Trigonal BaSrAlGa3O8 from first principles

BaSrAlGa3O8 was modelled from BaSrAl4O8 (P-31m) by replacing 75% of the Al by Ga in an ordered pattern.

How was it computed?
r2SCAN: meta-GGA DFT (our DFT code), gave the structure
G0W0@r2SCAN: many-body GW (VASP), at the r2SCAN geometry

Computing times, on virtual CPUs of a shared AMD EPYC server
Method | k-points | One run
r2SCAN (our DFT code) | 5×5×3 | 52 s on 1 CPU
r2SCAN+D4 (our DFT code) | 5×5×3 | 27 s on 1 CPU
rMS-RPBEl (VASP) | 5×5×3 | not given
HSE06 (VASP) | 3×3×2 | not given
DSH (our DFT code) | 3×3×2 | 90 s on 1 CPU
G0W0@r2SCAN (VASP) | 3×3×2 | not given
evGW@r2SCAN (VASP) | 3×3×2 | not given
One run is the wall time to compute the 14-atom cell from scratch, at fixed geometry with those k-points, plus any analysis of its bands, orbitals and charges, which differs between methods. One run of DSH (our DFT code) leaves out the run for its permittivity.

The G0W0@r2SCAN gap is rough, as its basis and k-mesh aren't fully converged.

What does the calculation predict?
Band gap (eV): r2SCAN gives 3.87, G0W0@r2SCAN gives 5.56
Formation energy (eV/atom): r2SCAN gives −2.671
Volume per atom (Å³): r2SCAN gives 14.31
Mean static permittivity: r2SCAN gives 22.0

In r2SCAN the gap is direct; the valence edge is mainly O p; the conduction edge is mainly O s, Ga s, Sr s and Ba s. evGW@r2SCAN tends to overestimate gaps. The self-consistent evGW@r2SCAN in the program VASP gives a band gap of 6.31 eV.

What is known of its stability?
At 0 K, r2SCAN finds no imaginary vibration at the zone centre, though PBEsol in our DFT code finds it unstable, with imaginary vibration at the zone centre (down to 37i cm⁻¹).

Where are the atoms?
{"space_group": "P3 (No. 143)", "abc_angstrom": [5.353, 5.353, 8.069], "angles": [90, 90, 120], "sites": [["O", "1b", 0.3333, 0.6667, 0], ["O", "1c", 0.6667, 0.3333, 0.0057], ["O", "3d", 0.3618, 0.0109, 0.2897], ["O", "3d", 0.6582, 0.0012, 0.7097], ["Ga", "1b", 0.3333, 0.6667, 0.2262], ["Ga", "1c", 0.6667, 0.3333, 0.7789], ["Ga", "1b", 0.3333, 0.6667, 0.7743], ["Al", "1c", 0.6667, 0.3333, 0.2222], ["Sr", "1a", 0, 0, 0.4958], ["Ba", "1a", 0, 0, 0.9986]]}